Relaxed structures: ZrCo2P2

Hydrostatic pressure was applied to ZrCo2P2. The atoms and the lattice relaxed at each pressure.

ZrCo2P2 (P-3m1), relaxed in LDA (VASP):
{"group": "P-3m1", "cell": {"a": 3.605, "c": 5.978}, "sites": [["Co", "2d", "1/3", "2/3", 0.3635], ["P", "2d", "1/3", "2/3", 0.7269], ["Zr", "1a", 0, 0, 0]]}

ZrCo2P2 (P-3m1), relaxed in mBEEF (VASP):
{"group": "P-3m1", "cell": {"a": 3.625, "c": 6.005}, "sites": [["Co", "2d", "1/3", "2/3", 0.3642], ["P", "2d", "1/3", "2/3", 0.7259], ["Zr", "1a", 0, 0, 0]]}

ZrCo2P2 (P-3m1), relaxed in WC (SIESTA):
{"group": "P-3m1", "cell": {"a": 3.64, "c": 6.016}, "sites": [["Co", "2d", "1/3", "2/3", 0.3632], ["P", "2d", "1/3", "2/3", 0.7287], ["Zr", "1a", 0, 0, 0]]}

ZrCo2P2 (P-3m1), at 1.5 GPa, relaxed in r2SCAN (our DFT code):
{"group": "P-3m1", "cell": {"a": 3.634, "c": 6.034}, "sites": [["Co", "2d", "1/3", "2/3", 0.3639], ["P", "2d", "1/3", "2/3", 0.726], ["Zr", "1a", 0, 0, 0]]}

ZrCo2P2 (P-3m1), at 1.5 GPa, relaxed in PBEsol (our DFT code):
{"group": "P-3m1", "cell": {"a": 3.614, "c": 5.996}, "sites": [["Co", "2d", "1/3", "2/3", 0.3635], ["P", "2d", "1/3", "2/3", 0.7274], ["Zr", "1a", 0, 0, 0]]}

ZrCo2P2 (P-3m1), at 1.5 GPa, relaxed in LDA (VASP):
{"group": "P-3m1", "cell": {"a": 3.596, "c": 5.964}, "sites": [["Co", "2d", "1/3", "2/3", 0.3635], ["P", "2d", "1/3", "2/3", 0.7273], ["Zr", "1a", 0, 0, 0]]}

ZrCo2P2 (P-3m1), at 1.5 GPa, relaxed in mBEEF (VASP):
{"group": "P-3m1", "cell": {"a": 3.616, "c": 5.989}, "sites": [["Co", "2d", "1/3", "2/3", 0.3642], ["P", "2d", "1/3", "2/3", 0.7262], ["Zr", "1a", 0, 0, 0]]}

ZrCo2P2 (P-3m1), at 1.5 GPa, relaxed in r2SCAN+rVV10 (our DFT code):
{"group": "P-3m1", "cell": {"a": 3.625, "c": 6.022}, "sites": [["Co", "2d", "1/3", "2/3", 0.3639], ["P", "2d", "1/3", "2/3", 0.7262], ["Zr", "1a", 0, 0, 0]]}

ZrCo2P2 (P-3m1), at 1.5 GPa, relaxed in HSE06 (our DFT code):
{"group": "P-3m1", "cell": {"a": 3.636, "c": 5.906}, "sites": [["Co", "2d", "1/3", "2/3", 0.3622], ["P", "2d", "1/3", "2/3", 0.7256], ["Zr", "1a", 0, 0, 0]]}

ZrCo2P2 (P-3m1), at 3 GPa, relaxed in r2SCAN (our DFT code):
{"group": "P-3m1", "cell": {"a": 3.625, "c": 6.019}, "sites": [["Co", "2d", "1/3", "2/3", 0.3639], ["P", "2d", "1/3", "2/3", 0.7263], ["Zr", "1a", 0, 0, 0]]}

ZrCo2P2 (P-3m1), at 3 GPa, relaxed in PBEsol (our DFT code):
{"group": "P-3m1", "cell": {"a": 3.605, "c": 5.981}, "sites": [["Co", "2d", "1/3", "2/3", 0.3635], ["P", "2d", "1/3", "2/3", 0.7278], ["Zr", "1a", 0, 0, 0]]}

ZrCo2P2 (P-3m1), at 3 GPa, relaxed in LDA (VASP):
{"group": "P-3m1", "cell": {"a": 3.587, "c": 5.95}, "sites": [["Co", "2d", "1/3", "2/3", 0.3636], ["P", "2d", "1/3", "2/3", 0.7276], ["Zr", "1a", 0, 0, 0]]}

ZrCo2P2 (P-3m1), at 3 GPa, relaxed in mBEEF (VASP):
{"group": "P-3m1", "cell": {"a": 3.607, "c": 5.974}, "sites": [["Co", "2d", "1/3", "2/3", 0.3642], ["P", "2d", "1/3", "2/3", 0.7265], ["Zr", "1a", 0, 0, 0]]}

ZrCo2P2 (P-3m1), at 3 GPa, relaxed in r2SCAN+rVV10 (our DFT code):
{"group": "P-3m1", "cell": {"a": 3.616, "c": 6.007}, "sites": [["Co", "2d", "1/3", "2/3", 0.364], ["P", "2d", "1/3", "2/3", 0.7265], ["Zr", "1a", 0, 0, 0]]}

ZrCo2P2 (P-3m1), at 3 GPa, relaxed in HSE06 (our DFT code):
{"group": "P-3m1", "cell": {"a": 3.627, "c": 5.892}, "sites": [["Co", "2d", "1/3", "2/3", 0.3622], ["P", "2d", "1/3", "2/3", 0.7259], ["Zr", "1a", 0, 0, 0]]}

ZrCo2P2 (P-3m1), at 4.5 GPa, relaxed in r2SCAN (our DFT code):
{"group": "P-3m1", "cell": {"a": 3.615, "c": 6.005}, "sites": [["Co", "2d", "1/3", "2/3", 0.3639], ["P", "2d", "1/3", "2/3", 0.7266], ["Zr", "1a", 0, 0, 0]]}

ZrCo2P2 (P-3m1), at 4.5 GPa, relaxed in PBEsol (our DFT code):
{"group": "P-3m1", "cell": {"a": 3.597, "c": 5.967}, "sites": [["Co", "2d", "1/3", "2/3", 0.3636], ["P", "2d", "1/3", "2/3", 0.728], ["Zr", "1a", 0, 0, 0]]}

ZrCo2P2 (P-3m1), at 4.5 GPa, relaxed in LDA (VASP):
{"group": "P-3m1", "cell": {"a": 3.579, "c": 5.936}, "sites": [["Co", "2d", "1/3", "2/3", 0.3636], ["P", "2d", "1/3", "2/3", 0.7279], ["Zr", "1a", 0, 0, 0]]}

ZrCo2P2 (P-3m1), at 4.5 GPa, relaxed in mBEEF (VASP):
{"group": "P-3m1", "cell": {"a": 3.598, "c": 5.96}, "sites": [["Co", "2d", "1/3", "2/3", 0.3642], ["P", "2d", "1/3", "2/3", 0.7267], ["Zr", "1a", 0, 0, 0]]}

ZrCo2P2 (P-3m1), at 4.5 GPa, relaxed in r2SCAN+rVV10 (our DFT code):
{"group": "P-3m1", "cell": {"a": 3.607, "c": 5.993}, "sites": [["Co", "2d", "1/3", "2/3", 0.364], ["P", "2d", "1/3", "2/3", 0.7268], ["Zr", "1a", 0, 0, 0]]}

ZrCo2P2 (P-3m1), at 4.5 GPa, relaxed in HSE06 (our DFT code):
{"group": "P-3m1", "cell": {"a": 3.618, "c": 5.879}, "sites": [["Co", "2d", "1/3", "2/3", 0.3621], ["P", "2d", "1/3", "2/3", 0.7261], ["Zr", "1a", 0, 0, 0]]}

ZrCo2P2 (P-3m1), at 4.5 GPa, relaxed in WC (SIESTA):
{"group": "P-3m1", "cell": {"a": 3.612, "c": 5.975}, "sites": [["Co", "2d", "1/3", "2/3", 0.3636], ["P", "2d", "1/3", "2/3", 0.7296], ["Zr", "1a", 0, 0, 0]]}
